Computed properties of SnSi3C4 (Pm)

This crystal was built from GeSi3C4 (Pm; itself made from C by substitution) by replacing Ge by Sn.

VASP relaxed the cell in PBEsol, with PBE PAW potentials (C, Si, Sn_d), a 520 eV cutoff, Gaussian smearing of 0.1 eV.

Computing times, on virtual CPUs of a shared server
Method | k-points | One run
PBEsol (VASP) | 6×14×6 | 5.4 min on 1 CPU
One run is the wall time to compute the 8-atom cell from scratch, at fixed geometry with those k-points, plus any analysis of its bands, orbitals and charges, which differs between methods.

An atom moved by 0.9 Å as the cell relaxed, so its bonds may not be those that it was built with. The cell's proportions changed by 52% as it relaxed. A machine-learned potential finds that this structure, once disturbed, distorts and gains at least 232 meV per atom. The density of states is a broadened average over interpolated bands, and can be 20% or more from the value at the Fermi level itself. The formation energy's elemental references include diamond-cubic C.

Method | Formation energy (eV/atom) | Volume per atom (Å³) | Density of states at E_F (states/eV per atom)
PBEsol | 0.705 | 17.09 | 0.21

It has no band gap in PBEsol. The tight-binding model GFN1-xTB has no result, as it relaxes the crystal to another structure. The machine-learned potential MACE-MPA-0 has no result, as it relaxes the parent to another structure.

In PBEsol it is unstable against its elements.

data_SnSi3C4
_symmetry_space_group_name_H-M 'Pm'
_symmetry_Int_Tables_number 6
_cell_length_a 6.63
_cell_length_b 2.763
_cell_length_c 7.711
_cell_angle_alpha 90
_cell_angle_beta 104.56
_cell_angle_gamma 90
loop_
_atom_site_label
_atom_site_fract_x
_atom_site_fract_y
_atom_site_fract_z
C1 0.0852 0 0.0058
C2 0.2334 0 0.664
C3 0.1213 0 0.1975
C4 0.1405 0.5 0.2858
Si1 0.3116 0 0.9047
Si2 0.5958 0.5 0.0829
Si3 0.1994 0.5 0.5289
Sn1 0.8127 0.5 0.8302